Relaxed structures: AlGa3S4F4

In AlGa3S4F4, every S atom was replaced by O or Se. Each began in the structure of AlGa3S4F4, and the atoms and the lattice relaxed within its symmetry.

AlGa3S4F4 (P3m1), relaxed in rVV10 (our DFT code):
{"group": "P3m1", "cell": {"a": 7.359, "c": 5.004}, "sites": [["Al", "1a", 0, 0, 0.0077], ["F", "1a", 0, 0, 0.3412], ["F", "3d", 0.5004, 0.0008, 0.3517], ["Ga", "3d", 0.5002, 0.0004, 0.9927], ["S", "1c", "2/3", "1/3", 0.8034], ["S", "3d", 0.1639, 0.3278, 0.813]]}

AlGa3S4F4 (P3m1), relaxed in LDA (VASP):
{"group": "P3m1", "cell": {"a": 7.199, "c": 4.824}, "sites": [["Al", "1a", 0, 0, 0.0083], ["F", "1a", 0, 0, 0.3518], ["F", "3d", 0.5005, 0.001, 0.3568], ["Ga", "3d", 0.5001, 0.0003, 0.9906], ["S", "1c", "2/3", "1/3", 0.7995], ["S", "3d", 0.1647, 0.3295, 0.8075]]}

AlGa3S4F4 (P3m1), relaxed in vdW-DF3-opt2 (Quantum ESPRESSO):
{"group": "P3m1", "cell": {"a": 7.285, "c": 5.014}, "sites": [["Al", "1a", 0, 0, 0.0088], ["F", "1a", 0, 0, 0.3424], ["F", "3d", 0.5005, 0.0011, 0.3499], ["Ga", "3d", 0.5002, 0.0004, 0.9939], ["S", "1c", "2/3", "1/3", 0.804], ["S", "3d", 0.1643, 0.3286, 0.8126]]}

AlGa3S4F4 (P3m1), relaxed in HSE06+D3(BJ) (our DFT code):
{"group": "P3m1", "cell": {"a": 7.245, "c": 4.996}, "sites": [["Al", "1a", 0, 0, 0.0088], ["F", "1a", 0, 0, 0.3374], ["F", "3d", 0.5001, 0.0002, 0.3451], ["Ga", "3d", 0.5001, 0.0001, 0.9938], ["S", "1c", "2/3", "1/3", 0.8102], ["S", "3d", 0.1643, 0.3287, 0.8172]]}

AlGa3S4F4 (P3m1), relaxed in PBEsol+D3 (SIESTA):
{"group": "P3m1", "cell": {"a": 7.225, "c": 4.953}, "sites": [["Al", "1a", 0, 0, 0.9924], ["F", "1a", 0, 0, 0.6521], ["F", "3d", 0.5005, 0.001, 0.6432], ["Ga", "3d", 0.5003, 0.0005, 0.0039], ["S", "1c", "2/3", "1/3", 0.2032], ["S", "3d", 0.1647, 0.3293, 0.1955]]}

AlGa3O4F4 (started in P3m1), relaxed in LDA (VASP):
{"group": "P-6m2", "cell": {"a": 6.352, "c": 3.802}, "sites": [["Al", "1b", 0, 0, 0.5], ["F", "1a", 0, 0, 0], ["F", "3j", 0.0063, 0.5031, 0], ["Ga", "3k", 0.0019, 0.5009, 0.5], ["O", "1f", "2/3", "1/3", 0.5], ["O", "3k", 0.1623, 0.3247, 0.5]]}

AlGa3O4F4 (P3m1), relaxed in vdW-DF3-opt2 (Quantum ESPRESSO):
{"group": "P3m1", "cell": {"a": 6.439, "c": 3.867}, "sites": [["Al", "1a", 0, 0, 0.8848], ["F", "1a", 0, 0, 0.3852], ["F", "3d", 0.0065, 0.5032, 0.3854], ["Ga", "3d", 0.002, 0.501, 0.8855], ["O", "1c", "2/3", "1/3", 0.8854], ["O", "3d", 0.162, 0.3239, 0.8854]]}

AlGa3O4F4 (P3m1), relaxed in r2SCAN+D3(BJ) (our DFT code):
{"group": "P3m1", "cell": {"a": 6.38, "c": 3.822}, "sites": [["Al", "1a", 0, 0, 0.8859], ["F", "1a", 0, 0, 0.3854], ["F", "3d", 0.0062, 0.5031, 0.3853], ["Ga", "3d", 0.0018, 0.5009, 0.8853], ["O", "1c", "2/3", "1/3", 0.8853], ["O", "3d", 0.162, 0.3241, 0.8853]]}

AlGa3O4F4 (P3m1), relaxed in HSE06+D3(BJ) (our DFT code):
{"group": "P3m1", "cell": {"a": 6.373, "c": 3.821}, "sites": [["Al", "1a", 0, 0, 0.8879], ["F", "1a", 0, 0, 0.3853], ["F", "3d", 0.0063, 0.5031, 0.3851], ["Ga", "3d", 0.0017, 0.5008, 0.885], ["O", "1c", "2/3", "1/3", 0.8851], ["O", "3d", 0.162, 0.324, 0.8853]]}

AlGa3O4F4 (P3m1), relaxed in PBEsol+D3 (SIESTA):
{"group": "P3m1", "cell": {"a": 6.423, "c": 3.85}, "sites": [["Al", "1a", 0, 0, 0.885], ["F", "1a", 0, 0, 0.3854], ["F", "3d", 0.0079, 0.504, 0.3854], ["Ga", "3d", 0.0019, 0.501, 0.8854], ["O", "1c", "2/3", "1/3", 0.8854], ["O", "3d", 0.162, 0.324, 0.8854]]}

AlGa3Se4F4 (P3m1), relaxed in LDA (VASP):
{"group": "P3m1", "cell": {"a": 7.534, "c": 4.923}, "sites": [["Al", "1a", 0, 0, 0.0164], ["F", "1a", 0, 0, 0.3539], ["F", "3d", 0.5011, 0.0023, 0.3588], ["Ga", "3d", 0.5004, 0.0008, 0.9989], ["Se", "1c", "2/3", "1/3", 0.7887], ["Se", "3d", 0.1651, 0.3302, 0.7975]]}

AlGa3Se4F4 (P3m1), relaxed in vdW-DF3-opt2 (Quantum ESPRESSO):
{"group": "P3m1", "cell": {"a": 7.637, "c": 5.108}, "sites": [["Al", "1a", 0, 0, 0.017], ["F", "1a", 0, 0, 0.3454], ["F", "3d", 0.5011, 0.0021, 0.3521], ["Ga", "3d", 0.5004, 0.0008, 0.0012], ["Se", "1c", "2/3", "1/3", 0.7937], ["Se", "3d", 0.1646, 0.3292, 0.8028]]}

AlGa3Se4F4 (P3m1), relaxed in r2SCAN+D3(BJ) (our DFT code):
{"group": "P3m1", "cell": {"a": 7.591, "c": 5.127}, "sites": [["Al", "1a", 0, 0, 0.0173], ["F", "1a", 0, 0, 0.3391], ["F", "3d", 0.5009, 0.0018, 0.3453], ["Ga", "3d", 0.5003, 0.0006, 0.0015], ["Se", "1c", "2/3", "1/3", 0.8007], ["Se", "3d", 0.1648, 0.3296, 0.8089]]}

AlGa3Se4F4 (P3m1), relaxed in HSE06+D3(BJ) (our DFT code):
{"group": "P3m1", "cell": {"a": 7.565, "c": 5.098}, "sites": [["Al", "1a", 0, 0, 0.0171], ["F", "1a", 0, 0, 0.3398], ["F", "3d", 0.5005, 0.001, 0.347], ["Ga", "3d", 0.5002, 0.0004, 0.0018], ["Se", "1c", "2/3", "1/3", 0.7999], ["Se", "3d", 0.1646, 0.3293, 0.8071]]}

AlGa3Se4F4 (P3m1), relaxed in PBEsol+D3 (SIESTA):
{"group": "P3m1", "cell": {"a": 7.604, "c": 5.016}, "sites": [["Al", "1a", 0, 0, 0.0145], ["F", "1a", 0, 0, 0.3516], ["F", "3d", 0.5012, 0.0023, 0.3595], ["Ga", "3d", 0.5005, 0.001, 0.0022], ["Se", "1c", "2/3", "1/3", 0.7866], ["Se", "3d", 0.165, 0.33, 0.7955]]}

AlGa3Se4F4 (P3m1), held on the lattice of AlGa3S4F4, relaxed in rVV10 (our DFT code):
{"group": "P3m1", "cell": {"a": 7.359, "c": 5.004}, "sites": [["Al", "1a", 0, 0, 0.0199], ["F", "1a", 0, 0, 0.3534], ["F", "3d", 0.5004, 0.0007, 0.3643], ["Ga", "3d", 0.5003, 0.0006, 0.0048], ["Se", "1c", "2/3", "1/3", 0.7794], ["Se", "3d", 0.1641, 0.3282, 0.7881]]}

AlGa3Se4F4 (P3m1), held on the lattice of AlGa3S4F4, relaxed in LDA (VASP):
{"group": "P3m1", "cell": {"a": 7.198, "c": 4.826}, "sites": [["Al", "1a", 0, 0, 0.98], ["F", "1a", 0, 0, 0.6369], ["F", "3d", 0.5005, 0.001, 0.631], ["Ga", "3d", 0.5003, 0.0006, 0.9969], ["Se", "1c", "2/3", "1/3", 0.2244], ["Se", "3d", 0.1648, 0.3296, 0.2169]]}

AlGa3Se4F4 (P3m1), held on the lattice of AlGa3S4F4, relaxed in vdW-DF3-opt2 (Quantum ESPRESSO):
{"group": "P3m1", "cell": {"a": 7.285, "c": 5.014}, "sites": [["Al", "1a", 0, 0, 0.9795], ["F", "1a", 0, 0, 0.6459], ["F", "3d", 0.5006, 0.0012, 0.6381], ["Ga", "3d", 0.5004, 0.0008, 0.9945], ["Se", "1c", "2/3", "1/3", 0.2194], ["Se", "3d", 0.1644, 0.3289, 0.2111]]}

AlGa3Se4F4 (P3m1), held on the lattice of AlGa3S4F4, relaxed in r2SCAN+D3(BJ) (our DFT code):
{"group": "P3m1", "cell": {"a": 7.257, "c": 5.021}, "sites": [["Al", "1a", 0, 0, 0.021], ["F", "1a", 0, 0, 0.3487], ["F", "3d", 0.5005, 0.0009, 0.3557], ["Ga", "3d", 0.5003, 0.0005, 0.0056], ["Se", "1c", "2/3", "1/3", 0.7872], ["Se", "3d", 0.1646, 0.3291, 0.7946]]}

AlGa3Se4F4 (P3m1), held on the lattice of AlGa3S4F4, relaxed in HSE06+D3(BJ) (our DFT code):
{"group": "P3m1", "cell": {"a": 7.245, "c": 4.997}, "sites": [["Al", "1a", 0, 0, 0.0207], ["F", "1a", 0, 0, 0.349], ["F", "3d", 0.5001, 0.0003, 0.3571], ["Ga", "3d", 0.5002, 0.0003, 0.0058], ["Se", "1c", "2/3", "1/3", 0.7865], ["Se", "3d", 0.1644, 0.3288, 0.7931]]}

AlGa3Se4F4 (P3m1), held on the lattice of AlGa3S4F4, relaxed in PBEsol+D3 (SIESTA):
{"group": "P3m1", "cell": {"a": 7.225, "c": 4.953}, "sites": [["Al", "1a", 0, 0, 0.9816], ["F", "1a", 0, 0, 0.642], ["F", "3d", 0.5006, 0.0011, 0.6319], ["Ga", "3d", 0.5005, 0.0009, 0.9922], ["Se", "1c", "2/3", "1/3", 0.2254], ["Se", "3d", 0.1649, 0.3297, 0.2182]]}
